Relaxed structures: Sc2IrNi3

One point defect at a time was put into Sc2IrNi3: Sc vacancy; Ni vacancy; Ir vacancy. The perfect cell has 24 atoms. Its lattice was held, and the atoms relaxed.

Sc2IrNi3 (R-3m), relaxed in r2SCAN+rVV10:
{"group": "R-3m", "cell": {"a": 4.821, "c": 12.55}, "sites": [["Ir", "3a", 0, 0, 0], ["Ni", "9d", 0, 0.5, 0.5], ["Sc", "6c", 0, 0, 0.3774]]}

A neutral Sc vacancy in Sc2IrNi3 (R-3m), 24-atom cell, relaxed in r2SCAN:
{"group": "R3m", "cell": {"a": 9.671, "c": 12.589}, "sites": [["Ir", "3a", 0, 0, 0.0031], ["Ir", "9b", 0.1743, 0.3486, 0.3331], ["Ni", "9b", 0.0845, 0.169, 0.1632], ["Ni", "9b", 0.1662, 0.0831, 0.8424], ["Ni", "18c", 0.0029, 0.2582, 0.4981], ["Sc", "3a", 0, 0, 0.5809], ["Sc", "9b", 0.0072, 0.5036, 0.3771], ["Sc", "9b", 0.1868, 0.3735, 0.9677]]}

A neutral Sc vacancy in Sc2IrNi3 (R-3m), 24-atom cell, relaxed in PBEsol:
{"group": "R3m", "cell": {"a": 9.634, "c": 12.489}, "sites": [["Ir", "3a", 0, 0, 0.003], ["Ir", "9b", 0.1739, 0.3478, 0.333], ["Ni", "9b", 0.0844, 0.1687, 0.164], ["Ni", "9b", 0.166, 0.083, 0.8412], ["Ni", "18c", 0.0026, 0.2575, 0.4981], ["Sc", "3a", 0, 0, 0.5849], ["Sc", "9b", 0.0059, 0.5029, 0.3766], ["Sc", "9b", 0.1854, 0.3708, 0.9674]]}

A neutral Sc vacancy in Sc2IrNi3 (R-3m), 24-atom cell, relaxed in r2SCAN+rVV10:
{"group": "R3m", "cell": {"a": 9.642, "c": 12.55}, "sites": [["Ir", "3a", 0, 0, 0.0031], ["Ir", "9b", 0.1741, 0.3483, 0.3331], ["Ni", "9b", 0.0844, 0.1689, 0.1635], ["Ni", "9b", 0.1661, 0.083, 0.8421], ["Ni", "18c", 0.0028, 0.258, 0.4981], ["Sc", "3a", 0, 0, 0.5814], ["Sc", "9b", 0.007, 0.5035, 0.3771], ["Sc", "9b", 0.1863, 0.3727, 0.9676]]}

A neutral Ni vacancy in Sc2IrNi3 (R-3m), 24-atom cell, relaxed in r2SCAN:
{"group": "C2/m", "cell": {"a": 10.081, "b": 9.671, "c": 6.985, "beta": 93.29}, "sites": [["Ir", "4h", 0, 0.2464, 0.5], ["Ir", "4i", 0.2481, 0, 0], ["Ni", "2b", 0, 0.5, 0], ["Ni", "4f", 0.25, 0.25, 0.5], ["Ni", "8j", 0.124, 0.3739, 0.2502], ["Ni", "8j", 0.1272, 0.1233, 0.2473], ["Sc", "4i", 0.1245, 0.5, 0.6227], ["Sc", "4i", 0.13, 0, 0.6171], ["Sc", "8j", 0.1238, 0.2488, 0.8769]]}

A neutral Ni vacancy in Sc2IrNi3 (R-3m), 24-atom cell, relaxed in PBEsol:
{"group": "C2/m", "cell": {"a": 10.013, "b": 9.634, "c": 6.948, "beta": 93.06}, "sites": [["Ir", "4h", 0, 0.2468, 0.5], ["Ir", "4i", 0.2477, 0, 0.9994], ["Ni", "2b", 0, 0.5, 0], ["Ni", "4f", 0.25, 0.25, 0.5], ["Ni", "8j", 0.1241, 0.3741, 0.2502], ["Ni", "8j", 0.126, 0.1234, 0.2467], ["Sc", "4i", 0.1246, 0.5, 0.6234], ["Sc", "4i", 0.1293, 0, 0.618], ["Sc", "8j", 0.1242, 0.249, 0.8766]]}

A neutral Ni vacancy in Sc2IrNi3 (R-3m), 24-atom cell, relaxed in r2SCAN+rVV10:
{"group": "C2/m", "cell": {"a": 10.049, "b": 9.642, "c": 6.963, "beta": 93.28}, "sites": [["Ir", "4h", 0, 0.2468, 0.5], ["Ir", "4i", 0.2478, 0, 0], ["Ni", "2b", 0, 0.5, 0], ["Ni", "4f", 0.25, 0.25, 0.5], ["Ni", "8j", 0.1241, 0.374, 0.2501], ["Ni", "8j", 0.1266, 0.1233, 0.2471], ["Sc", "4i", 0.1247, 0.5, 0.6227], ["Sc", "4i", 0.1299, 0, 0.6174], ["Sc", "8j", 0.1237, 0.2488, 0.877]]}

A neutral Ir vacancy in Sc2IrNi3 (R-3m), 24-atom cell, relaxed in r2SCAN:
{"group": "R-3m", "cell": {"a": 9.671, "c": 12.589}, "sites": [["Ir", "9e", 0, 0.5, 0], ["Ni", "18g", 0, 0.2521, 0.5], ["Ni", "18h", 0.0815, 0.1629, 0.1658], ["Sc", "6c", 0, 0, 0.3795], ["Sc", "18h", 0.0009, 0.5004, 0.6214]]}

A neutral Ir vacancy in Sc2IrNi3 (R-3m), 24-atom cell, relaxed in PBEsol:
{"group": "R-3m", "cell": {"a": 9.634, "c": 12.489}, "sites": [["Ir", "9e", 0, 0.5, 0], ["Ni", "18g", 0, 0.252, 0.5], ["Ni", "18h", 0.0816, 0.1632, 0.1652], ["Sc", "6c", 0, 0, 0.3788], ["Sc", "18h", 0.0009, 0.5004, 0.6218]]}

A neutral Ir vacancy in Sc2IrNi3 (R-3m), 24-atom cell, relaxed in r2SCAN+rVV10:
{"group": "R-3m", "cell": {"a": 9.642, "c": 12.55}, "sites": [["Ir", "9e", 0, 0.5, 0], ["Ni", "18g", 0, 0.252, 0.5], ["Ni", "18h", 0.0815, 0.1629, 0.1655], ["Sc", "6c", 0, 0, 0.3794], ["Sc", "18h", 0.0014, 0.5007, 0.6215]]}
